Relaxed structures: Fe2Co3

Films of Fe2Co3 with (001) faces were cut to different thicknesses. Each has the bulk's composition, and bare surfaces. The in-plane lattice was held at the bulk's, and all atoms relaxed.

The (001) surface of Fe2Co3 (I4/mmm), 21.2 Å film, spin-polarized, relaxed in PBE (VASP):
15
Lattice="2.8343 0 0 0 2.8343 0 0 0 32.7616" pbc="T T F"
Co 1.417 1.417 6.555
Fe 0 0 7.821
Co 1.417 1.417 9.303
Fe 0 0 10.711
Co 1.417 1.417 12.098
Co 0 0 13.577
Fe 1.417 1.417 14.946
Co 0 0 16.381
Fe 1.417 1.417 17.815
Co 0 0 19.185
Co 1.417 1.417 20.664
Fe 0 0 22.05
Co 1.417 1.417 23.459
Fe 0 0 24.94
Co 1.417 1.417 26.206
